Relaxed structures: Fe3As

Films of Fe3As with (111) faces were cut to different thicknesses. Each has the bulk's composition, and bare surfaces. The in-plane lattice was held at the bulk's, and all atoms relaxed.

Fe3As (Pm-3m), spin-polarized, relaxed in PBEsol (VASP):
{"group": "Pm-3m", "cell": {"a": 3.596}, "sites": [["As", "1a", 0, 0, 0], ["Fe", "3c", 0, 0.5, 0.5]]}

Fe3As (Pm-3m), spin-polarized, relaxed in LDA (our DFT code) (doubtful):
{"group": "Pm-3m", "cell": {"a": 3.494}, "sites": [["As", "1a", 0, 0, 0], ["Fe", "3c", 0, 0.5, 0.5]]}

Fe3As (Pm-3m), spin-polarized, relaxed in r2SCAN+rVV10 (our DFT code) (doubtful):
{"group": "Pm-3m", "cell": {"a": 3.694}, "sites": [["As", "1a", 0, 0, 0], ["Fe", "3c", 0, 0.5, 0.5]]}

The (111) surface of Fe3As (Pm-3m), 4.1 Å film, spin-polarized, relaxed in PBEsol (VASP):
8
Lattice="5.0862 0 0 -2.5431 4.4048 0 0 0 15.0736" pbc="T T F"
As 2.543 1.468 6.329
Fe 0 1.462 6.592
Fe -1.277 3.674 6.592
Fe 1.277 3.674 6.592
Fe 1.266 0.731 8.481
Fe 3.82 0.731 8.481
Fe 2.543 2.943 8.481
As 0 2.937 8.745

The (111) surface of Fe3As (Pm-3m), 4.1 Å film, spin-polarized, relaxed in LDA (our DFT code):
8
Lattice="4.9412 0 0 -2.4706 4.2792 0 0 0 15.0736" pbc="T T F"
As 2.471 1.426 6.328
Fe 0 1.421 6.583
Fe -1.24 3.569 6.583
Fe 1.24 3.569 6.583
Fe 1.23 0.71 8.491
Fe 3.711 0.71 8.491
Fe 2.471 2.859 8.491
As 0 2.853 8.746

The (111) surface of Fe3As (Pm-3m), 4.1 Å film, spin-polarized, relaxed in r2SCAN+rVV10 (our DFT code) (doubtful):
8
Lattice="5.224 0 0 -2.612 4.5241 0 0 0 15.0736" pbc="T T F"
As 2.612 1.508 6.231
Fe 0 1.517 6.588
Fe -1.298 3.766 6.588
Fe 1.298 3.766 6.588
Fe 1.314 0.758 8.485
Fe 3.91 0.758 8.485
Fe 2.612 3.007 8.485
As 0 3.016 8.843

The (111) surface of Fe3As (Pm-3m), 6.2 Å film, spin-polarized, relaxed in PBEsol (VASP):
12
Lattice="5.0862 0 0 -2.5431 4.4048 0 0 0 17.1471" pbc="T T F"
As 2.543 1.468 6.296
Fe 0 1.437 6.548
Fe -1.298 3.686 6.548
Fe 1.298 3.686 6.548
Fe 1.272 0.734 8.574
Fe 3.815 0.734 8.574
As 0 2.937 8.574
Fe 2.543 2.937 8.574
Fe 2.543 0.031 10.599
Fe 1.298 2.187 10.599
Fe 3.788 2.187 10.599
As 0 0 10.851

The (111) surface of Fe3As (Pm-3m), 6.2 Å film, spin-polarized, relaxed in LDA (our DFT code):
12
Lattice="4.9412 0 0 -2.4706 4.2792 0 0 0 17.1471" pbc="T T F"
As 2.471 1.426 6.381
Fe 0 1.395 6.548
Fe -1.262 3.581 6.548
Fe 1.262 3.581 6.548
Fe 1.235 0.713 8.574
Fe 3.706 0.713 8.574
As 0 2.853 8.574
Fe 2.471 2.853 8.574
Fe 2.471 0.031 10.599
Fe 1.262 2.124 10.599
Fe 3.679 2.124 10.599
As 0 0 10.766

The (111) surface of Fe3As (Pm-3m), 6.2 Å film, spin-polarized, relaxed in r2SCAN+rVV10 (our DFT code):
12
Lattice="5.224 0 0 -2.612 4.5241 0 0 0 17.1471" pbc="T T F"
As 2.612 1.508 6.284
Fe 0 1.493 6.496
Fe -1.319 3.778 6.496
Fe 1.319 3.778 6.496
Fe 1.306 0.754 8.574
Fe 3.918 0.754 8.574
As 0 3.016 8.574
Fe 2.612 3.016 8.574
Fe 2.612 0.015 10.651
Fe 1.319 2.254 10.651
Fe 3.905 2.254 10.651
As 0 0 10.864

The (111) surface of Fe3As (Pm-3m), 8.3 Å film, spin-polarized, relaxed in PBEsol (VASP):
16
Lattice="5.0862 0 0 -2.5431 4.4048 0 0 0 19.2207" pbc="T T F"
As 2.543 1.468 6.309
Fe 0 1.427 6.56
Fe -1.307 3.691 6.56
Fe 1.307 3.691 6.56
Fe 1.285 0.742 8.552
Fe 3.801 0.742 8.552
As 0 2.937 8.582
Fe 2.543 2.921 8.552
As 0 0 10.638
Fe 2.543 0.015 10.669
Fe 1.285 2.195 10.669
Fe 3.801 2.195 10.669
Fe 0 1.509 12.661
Fe -1.236 3.65 12.661
Fe 1.236 3.65 12.661
As 2.543 1.468 12.912

The (111) surface of Fe3As (Pm-3m), 8.3 Å film, spin-polarized, relaxed in LDA (our DFT code):
16
Lattice="4.9412 0 0 -2.4706 4.2792 0 0 0 19.2207" pbc="T T F"
As 2.471 1.426 6.377
Fe 0 1.404 6.59
Fe -1.255 3.577 6.59
Fe 1.255 3.577 6.59
Fe 1.257 0.726 8.541
Fe 3.684 0.726 8.541
Fe 2.471 2.828 8.541
As 0 2.853 8.649
As 0 0 10.572
Fe 2.471 0.025 10.68
Fe 1.257 2.127 10.68
Fe 3.684 2.127 10.68
Fe 0 1.449 12.63
Fe -1.216 3.555 12.63
Fe 1.216 3.555 12.63
As 2.471 1.426 12.844

The (111) surface of Fe3As (Pm-3m), 8.3 Å film, spin-polarized, relaxed in r2SCAN+rVV10 (our DFT code) (doubtful):
16
Lattice="5.224 0 0 -2.612 4.5241 0 0 0 19.2207" pbc="T T F"
As 2.612 1.508 6.195
Fe 0 1.479 6.485
Fe -1.331 3.785 6.485
Fe 1.331 3.785 6.485
Fe 1.325 0.765 8.526
Fe 3.899 0.765 8.526
Fe 2.612 2.994 8.526
As 0 3.016 8.605
As 0 0 10.616
Fe 2.612 0.022 10.695
Fe 1.325 2.251 10.695
Fe 3.899 2.251 10.695
Fe 0 1.537 12.736
Fe -1.281 3.755 12.736
Fe 1.281 3.755 12.736
As 2.612 1.508 13.026
